Crystal record: Mg2Zn2Se3Te (C2)

Mg2Zn2Se3Te was derived from Cd2Zn2Se3Te (C2) by replacing Cd by Mg.

How was it computed?
VASP relaxed the cell in PBEsol, with PBE PAW potentials (Mg, Zn, Se, Te), a 450 eV cutoff, Gaussian smearing of 0.02 eV. That geometry also served for the hybrid HSE06 (VASP). A copy was also relaxed with the machine-learned potential PET-OMAD-S.

Computing times, on virtual CPUs of a shared AMD EPYC server
Method | k-points | One run
PBEsol (VASP) | 5×5×5 | 2 min on 1 CPU
r2SCAN (VASP) | 5×5×5 | 4.7 min on 2 CPUs
PBE0 (VASP) | 3×3×3 | 5.2 min on 4 CPUs
HSE06 (VASP) | 3×3×3 | 6.6 min on 4 CPUs
PET-OMAD-S | n/a | under 1 s on 1 CPU
One run is the wall time to compute the 8-atom cell from scratch, at fixed geometry with those k-points, plus any analysis of its bands, orbitals and charges, which differs between methods. Semilocal runs correct the energies, forces and stresses of HSE06 (VASP) for a coarse k-mesh, and a single run's time leaves them out.

Spin-orbit coupling is left out of the properties listed below, though the crystal holds Te. The HSE06 k-mesh is coarse, which can put its gap about 0.1 eV off.

Where are the atoms?
The crystal is monoclinic (C2). Its primitive cell in POSCAR format:
Mg2Zn2Se3Te
1.0
2.966 6.5371 0.0068
-2.966 6.5371 0.0068
0 -2.6417 5.302
Zn Se Mg Te
2 3 2 1
Direct
0.6065 0.6507 0.3885
0.3493 0.3935 0.6115
0.2541 0.7459 0.5
0.9854 0.5145 0.7306
0.4855 0.0146 0.2694
0.1357 0.1282 0.8667
0.8718 0.8643 0.1333
0.7225 0.2775 0

Mg has 3 Se at 2.56 to 2.59 and 1 Te at 2.76 Å; Zn has 3 Se at 2.45 to 2.47 and 1 Te at 2.60 Å.

What is known of its stability?
At 0 K, PET-OMAD-S finds no imaginary vibration in a supercell of 64 atoms.

What does the calculation predict?
Property | PBEsol | HSE06 | PET-OMAD-S
Band gap (eV) | 1.69 | 2.79 | n/a
Formation energy (eV/atom) | −0.836 | n/a | −0.840
Volume per atom (Å³) | 25.71 | n/a | 25.70
Bulk modulus (GPa) | n/a | n/a | 49
Harmonic-mean electron mass (m_e) | 0.141 | 0.174 | n/a
Harmonic-mean hole mass (m_e) | 0.39 | 0.39 | n/a

In PBEsol the gap is direct; the valence edge is mainly Se p and Te p; the conduction edge is mainly Se s and Zn s.